Relaxed structures: Ti2C

In Ti2C, one C atom in 12 was replaced by B, O or P. All runs used one cell of 36 atoms, in which the atoms and the lattice relaxed.

Ti2C (C2/m), relaxed in PBE (Quantum ESPRESSO):
{"group": "C2/m", "cell": {"a": 5.342, "b": 3.082, "c": 5.147, "beta": 110.32}, "sites": [["C", "2d", 0, 0.5, 0.5], ["Ti", "4i", 0.2456, 0, 0.7359]]}

B substituting for C in Ti2C (C2/m), 1 in 12, relaxed in PBE (Quantum ESPRESSO):
{"group": "C2/m", "cell": {"a": 13.145, "b": 9.276, "c": 9.815, "beta": 126.73}, "sites": [["B", "2b", 0, 0.5, 0], ["C", "2c", 0, 0, 0.5], ["C", "4g", 0, 0.1659, 0], ["C", "4h", 0, 0.3339, 0.5], ["C", "4i", 0.2498, 0.5, 0.7506], ["C", "8j", 0.2492, 0.1671, 0.749], ["Ti", "4i", 0.0633, 0.5, 0.6827], ["Ti", "4i", 0.0637, 0, 0.1815], ["Ti", "4i", 0.1862, 0, 0.5681], ["Ti", "4i", 0.1914, 0.5, 0.0711], ["Ti", "8j", 0.0633, 0.1667, 0.6809], ["Ti", "8j", 0.0654, 0.3292, 0.186], ["Ti", "8j", 0.1862, 0.1672, 0.0684], ["Ti", "8j", 0.1862, 0.3339, 0.5689]]}

O substituting for C in Ti2C (C2/m), 1 in 12, relaxed in PBE (Quantum ESPRESSO):
{"group": "C2/m", "cell": {"a": 13.094, "b": 9.233, "c": 9.8, "beta": 126.85}, "sites": [["C", "2a", 0, 0, 0], ["C", "4g", 0, 0.3332, 0], ["C", "4h", 0, 0.1675, 0.5], ["C", "4i", 0.25, 0, 0.7511], ["C", "8j", 0.2493, 0.3337, 0.7491], ["O", "2d", 0, 0.5, 0.5], ["Ti", "4i", 0.0631, 0, 0.6815], ["Ti", "4i", 0.0639, 0.5, 0.1816], ["Ti", "4i", 0.1864, 0, 0.0679], ["Ti", "4i", 0.1873, 0.5, 0.5688], ["Ti", "8j", 0.0637, 0.1665, 0.1822], ["Ti", "8j", 0.064, 0.3323, 0.6824], ["Ti", "8j", 0.1867, 0.3323, 0.0681], ["Ti", "8j", 0.1869, 0.1657, 0.5682]]}

P substituting for C in Ti2C (C2/m), 1 in 12, relaxed in PBE (Quantum ESPRESSO):
{"group": "C2/m", "cell": {"a": 13.205, "b": 9.346, "c": 9.825, "beta": 126.49}, "sites": [["C", "2c", 0, 0, 0.5], ["C", "4g", 0, 0.1641, 0], ["C", "4h", 0, 0.3355, 0.5], ["C", "4i", 0.2486, 0.5, 0.7505], ["C", "8j", 0.247, 0.1683, 0.7461], ["P", "2b", 0, 0.5, 0], ["Ti", "4i", 0.063, 0.5, 0.6836], ["Ti", "4i", 0.0644, 0, 0.1813], ["Ti", "4i", 0.1839, 0, 0.5643], ["Ti", "4i", 0.2055, 0.5, 0.0816], ["Ti", "8j", 0.0626, 0.1669, 0.6793], ["Ti", "8j", 0.0716, 0.3161, 0.1967], ["Ti", "8j", 0.1853, 0.335, 0.5697], ["Ti", "8j", 0.1867, 0.1659, 0.0684]]}
